Relaxed structures: ZrHfO4

In ZrHfO4, a fraction x of the Hf atoms was replaced by Si. Every composition used one cell of 12 atoms with 2 of these sites, and the atoms and the lattice relaxed.

ZrHfO4 (I41/a), relaxed in N12 (VASP):
{"group": "I4_1/a", "origin": 2, "cell": {"a": 5.025, "c": 10.333}, "sites": [["Hf", "4b", 0, 0.25, 0.625], ["O", "16f", 0.2444, 0.0006, 0.7227], ["Zr", "4a", 0, 0.25, 0.125]]}

Zr2HfSiO8 (I-4), relaxed in r2SCAN (VASP) (doubtful: two programs disagree under PBEsol):
{"group": "I-4", "cell": {"a": 4.951, "c": 10.435}, "sites": [["Hf", "2b", 0, 0, 0.5], ["O", "8g", 0.1882, 0.6926, 0.5883], ["O", "8g", 0.2012, 0.2982, 0.1657], ["Si", "2c", 0, 0.5, 0.25], ["Zr", "2a", 0, 0, 0], ["Zr", "2d", 0, 0.5, 0.75]]}

Zr2HfSiO8 (I-4), relaxed in N12 (VASP):
{"group": "I-4", "cell": {"a": 4.909, "c": 10.355}, "sites": [["Hf", "2b", 0, 0, 0.5], ["O", "8g", 0.1884, 0.6926, 0.5881], ["O", "8g", 0.2012, 0.2978, 0.1661], ["Si", "2c", 0, 0.5, 0.25], ["Zr", "2a", 0, 0, 0], ["Zr", "2d", 0, 0.5, 0.75]]}

ZrSiO4 (I41/a), relaxed in N12 (VASP):
{"group": "I4_1/a", "origin": 2, "cell": {"a": 4.702, "c": 10.436}, "sites": [["O", "16f", 0.1573, 0.4912, 0.7977], ["Si", "4a", 0, 0.25, 0.125], ["Zr", "4b", 0, 0.25, 0.625]]}
